Relaxed structures: TiTaO4

Films of TiTaO4 with (001) faces were cut to different thicknesses. Each has the bulk's composition, and bare surfaces. Indices refer to the conventional cell of the ordered crystal (P2/c). The in-plane lattice was held at the bulk's, and all atoms relaxed.

TiTaO4 (P2/c), spin-polarized, relaxed in r2SCAN+rVV10 (our DFT code):
{"group": "P2/c", "cell": {"a": 4.689, "b": 5.636, "c": 5.039, "beta": 91.24}, "sites": [["O", "4g", 0.2353, 0.1233, 0.4106], ["O", "4g", 0.2758, 0.3827, 0.9181], ["Ta", "2f", 0.5, 0.3309, 0.25], ["Ti", "2e", 0, 0.1444, 0.75]]}

TiTaO4 (P2/c), spin-polarized, relaxed in optB88-vdW (SIESTA):
{"group": "P2/c", "cell": {"a": 4.685, "b": 5.691, "c": 5.081, "beta": 90.96}, "sites": [["O", "4g", 0.2342, 0.1211, 0.4134], ["O", "4g", 0.2734, 0.3835, 0.9179], ["Ta", "2f", 0.5, 0.3314, 0.25], ["Ti", "2e", 0, 0.1479, 0.75]]}

The (001) surface of TiTaO4 (P2/c), 5.0 Å film, spin-polarized, relaxed in r2SCAN (our DFT code):
12
Lattice="4.704 0 0 0 5.6473 0 0 0 17.1696" pbc="T T F"
O 3.557 2.396 6.631
O 3.279 5.248 6.551
Ta 2.548 3.76 7.431
Ti 4.334 0.866 7.46
O 1.228 2.08 7.962
O 0.895 4.879 7.978
O 3.559 0.768 9.191
O 3.226 3.567 9.208
Ta 1.906 1.887 9.739
Ti 0.12 4.781 9.709
O 0.897 3.251 10.539
O 1.175 0.399 10.619

The (001) surface of TiTaO4 (P2/c), 5.0 Å film, spin-polarized, relaxed in PBEsol (our DFT code) (doubtful):
12
Lattice="4.6698 0 0 0 5.6357 0 0 0 17.1696" pbc="T T F"
O 3.31 5.251 6.513
O 3.548 2.389 6.685
Ti 4.333 0.853 7.497
Ta 2.614 3.8 7.486
O 1.236 2.12 7.882
O 0.943 4.868 7.963
O 3.478 0.768 9.206
O 3.186 3.516 9.288
Ta 1.807 1.836 9.683
Ti 0.088 4.783 9.673
O 0.873 3.247 10.485
O 1.112 0.385 10.657

The (001) surface of TiTaO4 (P2/c), 5.0 Å film, spin-polarized, relaxed in r2SCAN+rVV10 (our DFT code):
12
Lattice="4.6885 0 0 0 5.6359 0 0 0 17.1696" pbc="T T F"
O 3.26 5.246 6.548
O 3.555 2.398 6.629
Ta 2.54 3.754 7.431
Ti 4.322 0.865 7.459
O 1.227 2.077 7.958
O 0.889 4.869 7.977
O 3.55 0.766 9.192
O 3.212 3.559 9.212
Ta 1.899 1.882 9.739
Ti 0.117 4.771 9.71
O 0.885 3.238 10.541
O 1.179 0.39 10.621

The (001) surface of TiTaO4 (P2/c), 5.0 Å film, spin-polarized, relaxed in optB88-vdW (SIESTA) (doubtful):
12
Lattice="4.6849 0 0 0 5.6905 0 0 0 17.1696" pbc="T T F"
O 3.285 5.297 6.496
O 3.556 2.416 6.629
Ta 2.585 3.817 7.445
Ti 4.33 0.87 7.456
O 1.229 2.126 7.918
O 0.92 4.918 7.978
O 3.516 0.772 9.192
O 3.206 3.564 9.251
Ta 1.851 1.874 9.724
Ti 0.106 4.82 9.714
O 0.88 3.275 10.541
O 1.15 0.394 10.674

The (001) surface of TiTaO4 (P2/c), 7.5 Å film, spin-polarized, relaxed in r2SCAN (our DFT code):
18
Lattice="4.704 0 0 0 5.6473 0 0 0 19.6806" pbc="T T F"
O 3.283 5.08 6.507
O 3.414 2.256 6.582
Ti 4.406 0.801 7.334
Ta 2.415 3.699 7.369
O 0.883 4.851 7.935
O 1.188 2.098 8.154
O 3.47 0.696 9.025
O 3.244 3.521 9.044
Ta 2.196 1.836 9.84
Ti 4.548 4.831 9.84
O 1.147 3.521 10.637
O 0.921 0.696 10.655
O 3.203 2.098 11.526
O 3.508 4.851 11.745
Ti 4.69 0.801 12.347
Ta 1.977 3.699 12.311
O 0.977 2.256 13.098
O 1.109 5.08 13.174

The (001) surface of TiTaO4 (P2/c), 7.5 Å film, spin-polarized, relaxed in PBEsol (our DFT code):
18
Lattice="4.6698 0 0 0 5.6357 0 0 0 19.6806" pbc="T T F"
O 3.304 5.083 6.53
O 3.42 2.244 6.617
Ti 4.395 0.814 7.378
Ta 2.417 3.696 7.393
O 0.887 4.825 8.012
O 1.179 2.035 8.098
O 3.465 0.708 9.026
O 3.248 3.511 9.084
Ta 2.18 1.882 9.84
Ti 4.515 4.843 9.84
O 1.111 3.511 10.596
O 0.894 0.708 10.655
O 3.18 2.035 11.582
O 3.472 4.825 11.669
Ti 4.634 0.814 12.303
Ta 1.943 3.696 12.288
O 0.939 2.244 13.063
O 1.055 5.083 13.151

The (001) surface of TiTaO4 (P2/c), 7.5 Å film, spin-polarized, relaxed in r2SCAN+rVV10 (our DFT code):
18
Lattice="4.6885 0 0 0 5.6359 0 0 0 19.6806" pbc="T T F"
O 3.273 5.071 6.506
O 3.404 2.253 6.582
Ti 4.393 0.802 7.332
Ta 2.405 3.692 7.374
O 0.881 4.841 7.951
O 1.179 2.093 8.154
O 3.459 0.691 9.022
O 3.237 3.51 9.047
Ta 2.188 1.833 9.84
Ti 4.533 4.823 9.84
O 1.139 3.51 10.633
O 0.918 0.691 10.659
O 3.198 2.093 11.526
O 3.496 4.841 11.73
Ti 4.673 0.802 12.349
Ta 1.971 3.692 12.307
O 0.972 2.253 13.099
O 1.104 5.071 13.175

The (001) surface of TiTaO4 (P2/c), 7.5 Å film, spin-polarized, relaxed in optB88-vdW (SIESTA):
18
Lattice="4.6849 0 0 0 5.6905 0 0 0 19.6806" pbc="T T F"
O 3.287 5.132 6.497
O 3.404 2.271 6.558
Ti 4.38 0.851 7.336
Ta 2.386 3.739 7.348
O 0.87 4.874 8.003
O 1.156 2.066 8.111
O 3.457 0.684 9.022
O 3.248 3.539 9.043
Ta 2.187 1.897 9.84
Ti 4.529 4.864 9.84
O 1.125 3.539 10.638
O 0.917 0.684 10.658
O 3.217 2.066 11.57
O 3.503 4.874 11.677
Ti 4.678 0.851 12.344
Ta 1.988 3.739 12.333
O 0.969 2.271 13.122
O 1.087 5.132 13.183

The (001) surface of TiTaO4 (P2/c), 10.0 Å film, spin-polarized, relaxed in r2SCAN (our DFT code):
24
Lattice="4.704 0 0 0 5.6473 0 0 0 22.1916" pbc="T T F"
O 3.302 2.34 6.5
O 3.272 5.177 6.541
Ti 4.3 0.914 7.36
Ta 2.4 3.757 7.368
O 0.853 4.86 7.981
O 1.121 2.118 8.138
O 3.226 3.519 9.011
O 3.404 0.711 9.08
Ti 4.616 4.839 9.726
Ta 2.05 1.865 9.86
O 0.881 0.689 10.7
O 1.15 3.485 10.686
O 3.179 2.162 11.506
O 3.448 4.959 11.492
Ta 2.279 3.782 12.332
Ti 4.417 0.808 12.465
O 0.925 4.937 13.112
O 1.102 2.128 13.181
O 3.208 3.529 14.053
O 3.475 0.787 14.21
Ta 1.929 1.89 14.823
Ti 0.029 4.733 14.832
O 1.057 0.471 15.651
O 1.027 3.307 15.692

The (001) surface of TiTaO4 (P2/c), 10.0 Å film, spin-polarized, relaxed in PBEsol (our DFT code) (doubtful):
24
Lattice="4.6698 0 0 0 5.6357 0 0 0 22.1916" pbc="T T F"
O 3.369 5.147 6.531
O 3.474 2.292 6.626
Ta 2.533 3.729 7.424
Ti 4.391 0.825 7.461
O 1.207 2.146 8.044
O 0.956 4.882 7.976
O 3.411 0.74 9.086
O 3.32 3.518 9.108
Ta 2.01 1.913 9.832
Ti 4.653 4.925 9.761
O 1.141 3.52 10.647
O 0.871 0.723 10.779
O 3.426 4.912 11.413
O 3.156 2.115 11.545
Ti 4.313 0.711 12.431
Ta 2.287 3.723 12.36
O 0.977 2.118 13.084
O 0.886 4.895 13.105
O 3.09 3.49 14.148
O 3.342 0.753 14.215
Ti 4.576 4.811 14.73
Ta 1.764 1.907 14.768
O 0.824 3.343 15.565
O 0.928 0.489 15.66

The (001) surface of TiTaO4 (P2/c), 10.0 Å film, spin-polarized, relaxed in r2SCAN+rVV10 (our DFT code):
24
Lattice="4.6885 0 0 0 5.6359 0 0 0 22.1916" pbc="T T F"
O 3.298 2.333 6.503
O 3.27 5.165 6.543
Ti 4.296 0.912 7.362
Ta 2.398 3.75 7.376
O 0.859 4.853 7.987
O 1.12 2.116 8.142
O 3.224 3.506 9.021
O 3.397 0.703 9.08
Ti 4.603 4.83 9.733
Ta 2.049 1.86 9.862
O 0.882 0.686 10.708
O 1.139 3.476 10.687
O 3.176 2.16 11.505
O 3.433 4.95 11.483
Ta 2.266 3.776 12.33
Ti 4.4 0.806 12.459
O 0.918 4.933 13.111
O 1.09 2.13 13.171
O 3.195 3.52 14.05
O 3.456 0.783 14.205
Ta 1.916 1.886 14.816
Ti 0.019 4.724 14.829
O 1.044 0.471 15.648
O 1.016 3.303 15.688

The (001) surface of TiTaO4 (P2/c), 10.0 Å film, spin-polarized, relaxed in optB88-vdW (SIESTA):
24
Lattice="4.6849 0 0 0 5.6905 0 0 0 22.1916" pbc="T T F"
O 3.388 2.322 6.525
O 3.291 5.189 6.469
Ta 2.435 3.776 7.348
Ti 4.323 0.878 7.361
O 0.879 4.93 7.953
O 1.139 2.14 8.073
O 3.409 0.73 9.04
O 3.267 3.566 9.035
Ti 4.625 4.914 9.747
Ta 2.037 1.933 9.825
O 0.885 0.698 10.706
O 1.116 3.534 10.668
O 3.195 2.156 11.524
O 3.426 4.992 11.485
Ti 4.371 0.777 12.445
Ta 2.274 3.757 12.367
O 1.044 2.125 13.157
O 0.902 4.96 13.151
O 3.172 3.551 14.119
O 3.432 0.761 14.239
Ta 1.876 1.914 14.844
Ti 4.673 4.812 14.831
O 1.02 0.501 15.722
O 0.923 3.369 15.666
